Relaxed structures: Mg2Ge

In Mg2Ge, one Mg atom in 18 (4-fold site) was replaced by Li, Zn or Pb. All runs used one cell of 27 atoms, in which the atoms and the lattice relaxed.

Mg2Ge (P31m), relaxed in r2SCAN:
{"group": "P31m", "cell": {"a": 7.08, "c": 4.121}, "sites": [["Ge", "1a", 0, 0, 0.0001], ["Ge", "2b", "1/3", "2/3", 0.5001], ["Mg", "3c", 0, 0.4062, 0.9999], ["Mg", "3c", 0, 0.7436, 0.5]]}

Mg2Ge (P31m), relaxed in PBEsol:
{"group": "P31m", "cell": {"a": 7.103, "c": 4.088}, "sites": [["Ge", "1a", 0, 0, 0.9999], ["Ge", "2b", "1/3", "2/3", 0.4999], ["Mg", "3c", 0, 0.2566, 0.5], ["Mg", "3c", 0, 0.5943, 0.0001]]}

Mg2Ge (P31m), relaxed in HSE06:
{"group": "P31m", "cell": {"a": 7.101, "c": 4.131}, "sites": [["Ge", "1a", 0, 0, 0.0001], ["Ge", "2b", "1/3", "2/3", 0.5001], ["Mg", "3c", 0, 0.4054, 0.9999], ["Mg", "3c", 0, 0.7438, 0.5]]}

Mg2Ge (P31m), relaxed in HISS:
{"group": "P31m", "cell": {"a": 7.073, "c": 4.138}, "sites": [["Ge", "1a", 0, 0, 0.0001], ["Ge", "2b", "1/3", "2/3", 0.5], ["Mg", "3c", 0, 0.4058, 0.9999], ["Mg", "3c", 0, 0.7439, 0.5]]}

Li substituting for Mg (4-fold site) in Mg2Ge (P31m), 1 in 18, relaxed in r2SCAN:
27
Lattice="7.0807 0.0057 4.0802 -3.5369 6.1261 4.0828 -3.5453 -6.1292 4.0802" pbc="T T T"
Mg -0.909 -1.528 2.039
Mg 1.778 0.023 2.039
Li -0.894 1.549 2.043
Mg -2.085 3.611 4.019
Mg -2.174 -3.642 4.105
Mg 1.417 -2.454 4.085
Mg -2.84 0.042 4.067
Ge -0.012 0.02 4.081
Mg 4.242 0.062 4.105
Mg 1.384 2.48 4.067
Mg 2.637 -4.567 6.103
Ge 0.003 -4.09 6.112
Ge -3.532 -2.063 6.115
Ge 3.541 -2.047 6.112
Mg -0.899 -1.568 6.112
Mg -5.255 -0.007 6.132
Mg 1.808 -0.005 6.112
Mg -0.908 1.573 6.137
Ge 3.553 2.027 6.115
Ge -3.545 2.068 6.14
Ge -0.018 4.104 6.14
Mg 2.634 4.547 6.132
Mg 1.464 -2.535 8.223
Mg -2.869 -0.021 8.154
Ge 0.012 -0.02 8.165
Mg 1.453 2.474 8.154
Ge -0.001 0.002 12.237

Li substituting for Mg (4-fold site) in Mg2Ge (P31m), 1 in 18, relaxed in PBEsol:
27
Lattice="7.1062 0.0071 4.0412 -3.549 6.147 4.0447 -3.5593 -6.1506 4.0412" pbc="T T T"
Mg -0.917 -1.537 2.022
Mg 1.79 0.026 2.022
Li -0.899 1.558 2.02
Mg 1.415 -2.451 4.048
Mg -2.852 0.039 4.03
Ge -0.02 0.034 4.038
Mg 1.392 2.489 4.03
Mg -2.094 3.627 3.992
Mg -2.18 -3.664 4.063
Mg 4.263 0.056 4.063
Mg 2.644 -4.579 6.038
Mg -0.908 -1.574 6.048
Mg 1.817 0 6.048
Ge 0.001 -4.101 6.05
Ge -3.55 -2.079 6.052
Ge 3.551 -2.052 6.05
Mg -5.271 -0.012 6.077
Mg -0.915 1.585 6.088
Ge 3.575 2.035 6.052
Ge -3.561 2.073 6.09
Ge -0.015 4.12 6.09
Mg 2.646 4.559 6.077
Ge 3.544 -6.139 8.081
Mg 1.465 -2.538 8.131
Mg -2.874 -0.028 8.078
Ge 0.014 -0.024 8.087
Mg 1.462 2.475 8.078

Li substituting for Mg (4-fold site) in Mg2Ge (P31m), 1 in 18, relaxed in HSE06:
27
Lattice="7.1095 0.0069 4.0814 -3.5509 6.1503 4.085 -3.5607 -6.1536 4.0814" pbc="T T T"
Mg -0.915 -1.533 2.041
Mg 1.785 0.026 2.041
Li -0.898 1.555 2.042
Mg -2.097 3.632 4.023
Mg -2.19 -3.666 4.108
Mg 1.416 -2.452 4.088
Mg -2.844 0.044 4.067
Ge -0.015 0.026 4.082
Mg 4.269 0.064 4.108
Mg 1.384 2.485 4.067
Mg 2.648 -4.586 6.103
Ge 0.004 -4.106 6.111
Ge -3.546 -2.073 6.115
Ge 3.553 -2.057 6.111
Mg -0.903 -1.574 6.11
Mg -5.275 -0.008 6.135
Mg 1.815 -0.005 6.11
Mg -0.913 1.582 6.143
Ge 3.569 2.034 6.115
Ge -3.561 2.078 6.148
Ge -0.019 4.123 6.148
Mg 2.645 4.564 6.135
Mg 1.465 -2.538 8.222
Mg -2.872 -0.024 8.157
Ge 0.013 -0.023 8.168
Mg 1.456 2.475 8.157
Ge -0.001 0.002 12.242

Zn substituting for Mg (4-fold site) in Mg2Ge (P31m), 1 in 18, relaxed in r2SCAN:
27
Lattice="7.0442 0.0228 4.1261 -3.4995 6.0613 4.1213 -3.5418 -6.089 4.1261" pbc="T T T"
Mg -0.909 -1.532 2.058
Mg 1.781 0.021 2.058
Zn -0.919 1.591 2.069
Mg -2.136 -3.609 4.136
Mg 1.42 -2.459 4.116
Mg -2.848 0.017 4.092
Ge -0.014 0.025 4.106
Mg 4.194 0.045 4.136
Mg 1.409 2.475 4.092
Mg -2.053 3.555 4.112
Mg 2.605 -4.512 6.161
Ge -0.017 -4.054 6.184
Ge -3.546 -2.091 6.193
Ge 3.52 -2.012 6.184
Mg -0.918 -1.559 6.177
Mg -5.238 -0.035 6.2
Mg 1.809 0.015 6.177
Mg -0.89 1.542 6.212
Ge -3.508 1.99 6.181
Ge 3.583 2.025 6.193
Ge 0.031 4.033 6.181
Mg 2.649 4.518 6.2
Ge 0.016 -0.027 8.249
Ge 3.479 -6.026 8.273
Mg 1.45 -2.512 8.273
Mg -2.866 -0.018 8.268
Mg 1.449 2.473 8.268

Zn substituting for Mg (4-fold site) in Mg2Ge (P31m), 1 in 18, relaxed in PBEsol:
27
Lattice="7.0684 0.0215 4.0873 -3.5131 6.0849 4.0832 -3.5528 -6.1107 4.0873" pbc="T T T"
Mg -0.916 -1.54 2.04
Mg 1.792 0.023 2.04
Zn -0.918 1.59 2.047
Mg -2.145 -3.627 4.096
Mg 1.418 -2.457 4.079
Mg -2.861 0.016 4.056
Ge -0.025 0.044 4.061
Mg 4.214 0.044 4.096
Mg 1.417 2.486 4.056
Mg -2.059 3.567 4.079
Mg 2.616 -4.53 6.097
Ge -0.014 -4.066 6.123
Ge -3.561 -2.104 6.133
Ge 3.529 -2.021 6.123
Mg -0.924 -1.563 6.112
Mg -5.255 -0.038 6.148
Mg 1.816 0.019 6.112
Ge -3.525 1.999 6.129
Ge 3.603 2.031 6.133
Ge 0.031 4.053 6.129
Mg 2.66 4.532 6.148
Mg -0.897 1.553 6.163
Ge 3.489 -6.043 8.201
Mg 1.456 -2.522 8.189
Mg -2.87 -0.024 8.19
Ge 0.019 -0.033 8.171
Mg 1.456 2.474 8.19

Zn substituting for Mg (4-fold site) in Mg2Ge (P31m), 1 in 18, relaxed in HSE06:
27
Lattice="7.0715 0.0215 4.1339 -3.5144 6.0871 4.1292 -3.5543 -6.1134 4.1339" pbc="T T T"
Mg -0.913 -1.542 2.064
Mg 1.792 0.019 2.064
Zn -0.92 1.593 2.07
Mg -2.145 -3.631 4.145
Mg 1.424 -2.466 4.124
Mg -2.856 0.018 4.101
Ge -0.013 0.023 4.115
Mg 4.217 0.042 4.145
Mg 1.412 2.482 4.101
Mg -2.066 3.578 4.125
Mg 2.618 -4.534 6.179
Ge -0.015 -4.071 6.196
Ge -3.558 -2.093 6.205
Ge 3.533 -2.023 6.196
Mg -0.92 -1.565 6.189
Mg -5.259 -0.033 6.21
Mg 1.815 0.014 6.189
Mg -0.894 1.549 6.218
Ge -3.523 2 6.193
Ge 3.591 2.035 6.205
Ge 0.03 4.051 6.193
Mg 2.658 4.538 6.21
Ge 3.498 -6.059 8.287
Mg 1.45 -2.512 8.282
Mg -2.87 -0.015 8.282
Ge 0.014 -0.024 8.264
Mg 1.448 2.478 8.282

Pb substituting for Mg (4-fold site) in Mg2Ge (P31m), 1 in 18, relaxed in r2SCAN:
27
Lattice="7.1239 -0.0679 4.2043 -3.5773 6.196 4.1288 -3.5031 -6.2035 4.2043" pbc="T T T"
Mg -0.856 -1.616 2.114
Mg 1.827 -0.066 2.114
Pb -0.976 1.69 2.1
Mg -1.952 -3.722 4.159
Mg 1.508 -2.612 4.199
Mg 4.199 -0.17 4.159
Mg -2.836 -0.075 4.183
Mg 1.483 2.419 4.183
Mg -2.144 3.713 4.204
Ge 0.09 -0.156 4.251
Ge -3.505 -1.884 6.248
Mg -0.879 1.523 6.217
Ge -3.506 2.038 6.198
Ge 3.384 2.093 6.248
Ge -0.011 4.055 6.198
Ge 0.028 -4.203 6.333
Ge 3.626 -2.125 6.333
Mg -0.856 -1.666 6.317
Mg 1.871 -0.092 6.317
Mg 2.682 -4.645 6.359
Mg 1.456 -2.523 8.352
Mg -2.88 0.032 8.356
Ge 0.002 -0.004 8.355
Mg 1.412 2.51 8.356
Mg -0.903 -1.595 10.392
Mg 1.833 -0.016 10.392
Ge 0.068 -0.118 12.491

Pb substituting for Mg (4-fold site) in Mg2Ge (P31m), 1 in 18, relaxed in PBEsol:
27
Lattice="7.1457 -0.0541 4.1483 -3.5966 6.2295 4.1089 -3.526 -6.2154 4.1483" pbc="T T T"
Mg -0.865 -1.619 2.082
Mg 1.835 -0.06 2.082
Pb -0.974 1.688 2.068
Mg -1.991 -3.72 4.118
Mg 1.507 -2.61 4.149
Mg 4.217 -0.136 4.118
Mg -2.856 -0.029 4.128
Mg 1.453 2.458 4.128
Ge 0.078 -0.135 4.192
Mg -2.154 3.73 4.155
Ge -3.531 2.065 6.146
Ge -0.023 4.09 6.146
Ge -3.517 -1.883 6.194
Mg -0.865 -1.651 6.248
Mg 1.862 -0.077 6.248
Mg -0.892 1.544 6.152
Ge 3.389 2.105 6.194
Mg 2.687 -4.654 6.281
Ge 0.024 -4.197 6.26
Ge 3.623 -2.119 6.26
Mg 1.449 -2.509 8.264
Ge -0.009 0.015 8.269
Mg -2.895 0.062 8.277
Mg 1.394 2.539 8.277
Mg -0.924 -1.581 10.285
Mg 1.831 0.01 10.285
Ge 0.056 -0.096 12.36

Pb substituting for Mg (4-fold site) in Mg2Ge (P31m), 1 in 18, relaxed in HSE06:
27
Lattice="7.1494 -0.0674 4.2206 -3.5807 6.2019 4.1298 -3.5164 -6.2252 4.2206" pbc="T T T"
Mg -0.859 -1.626 2.123
Mg 1.837 -0.069 2.123
Pb -0.972 1.684 2.105
Mg -1.969 -3.733 4.177
Mg 1.515 -2.624 4.213
Mg 4.217 -0.162 4.177
Mg -2.839 -0.078 4.19
Mg 1.487 2.42 4.19
Mg -2.144 3.713 4.215
Ge 0.093 -0.162 4.259
Mg -0.874 1.513 6.228
Ge -3.508 2.026 6.211
Ge -0.001 4.051 6.211
Ge -3.52 -1.906 6.253
Mg -0.856 -1.678 6.335
Mg 1.881 -0.098 6.335
Ge 3.41 2.095 6.253
Mg 2.69 -4.66 6.389
Ge 0.028 -4.222 6.354
Ge 3.642 -2.135 6.354
Mg 1.463 -2.534 8.379
Mg -2.881 0.021 8.375
Ge 0.009 -0.015 8.378
Mg 1.422 2.505 8.375
Mg -0.902 -1.607 10.42
Mg 1.843 -0.023 10.42
Ge 0.071 -0.124 12.535

Pb substituting for Mg (4-fold site) in Mg2Ge (P31m), 1 in 18, relaxed in HISS:
27
Lattice="7.1252 -0.0794 4.2402 -3.5576 6.1619 4.112 -3.4938 -6.2103 4.2402" pbc="T T T"
Mg -0.851 -1.622 2.136
Mg 1.83 -0.074 2.136
Pb -0.966 1.673 2.106
Mg -1.948 -3.724 4.191
Mg 1.516 -2.626 4.228
Mg 4.199 -0.175 4.191
Mg -2.815 -0.106 4.198
Mg 1.499 2.385 4.198
Mg -2.127 3.683 4.219
Ge 0.105 -0.182 4.274
Ge -3.505 -1.92 6.247
Mg -0.858 1.486 6.233
Ge -3.48 1.996 6.207
Ge 3.416 2.076 6.247
Ge 0.011 4.012 6.207
Mg 2.686 -4.652 6.416
Ge 0.033 -4.225 6.373
Ge 3.642 -2.141 6.373
Mg -0.845 -1.692 6.352
Mg 1.888 -0.114 6.352
Mg 1.472 -2.55 8.401
Mg -2.862 -0.01 8.383
Ge 0.021 -0.036 8.393
Mg 1.44 2.473 8.383
Mg -0.882 -1.625 10.437
Mg 1.849 -0.049 10.437
Ge 0.085 -0.147 12.565
